AgIn4 (I4/mmm)

AgIn4 was built from CuIn4 (Fmmm; itself made from In by substitution) by replacing Cu by Ag.

Structure relaxed by PBE in a DFT program. Relaxed separately: the machine-learned potential PET-OMat-S and r2SCAN.

Computing times, on virtual CPUs of a shared Intel Xeon (Granite Rapids) server
Method | k-points | One run
PBE | 11×11×11 | 3.1 min on 1 CPU
r2SCAN | 11×11×11 | 86 s on 2 CPUs
PET-OMat-S | n/a | under 1 s on 1 CPU
One run is the wall time to compute the 5-atom cell from scratch, at fixed geometry with those k-points, plus any analysis of its bands, orbitals and charges, which differs between methods.

The density of states is a broadened average over interpolated bands, and can be 20% or more from the value at the Fermi level itself.

Tetragonal, I4/mmm (No. 139), with a = 3.386 Å, c = 21.834 Å
Ag 2a (0, 0, 0)
In 4e (0, 0, 0.4143), 4e (0, 0, 0.1949)

Formation energy (eV/atom): PBE gives 0.007, PET-OMat-S gives 0.003, r2SCAN gives 0.011
Volume per atom (Å³): PBE gives 25.03, PET-OMat-S gives 25.07, r2SCAN gives 23.87
Bulk modulus (GPa): PBE gives 39, PET-OMat-S gives 37
Density of states at E_F (states/eV per atom): PBE gives 0.40, r2SCAN gives 0.35
Shear modulus (GPa): PBE gives 4, PET-OMat-S gives 5
Highest phonon at Γ (cm⁻¹): PBE gives 101, PET-OMat-S gives 102

It has no band gap in PBE, and the states at the Fermi level are mainly In p and In s.

At 0 K, PBE finds no imaginary vibration at the zone centre, though PET-OMat-S finds a vibration that is very soft or unstable.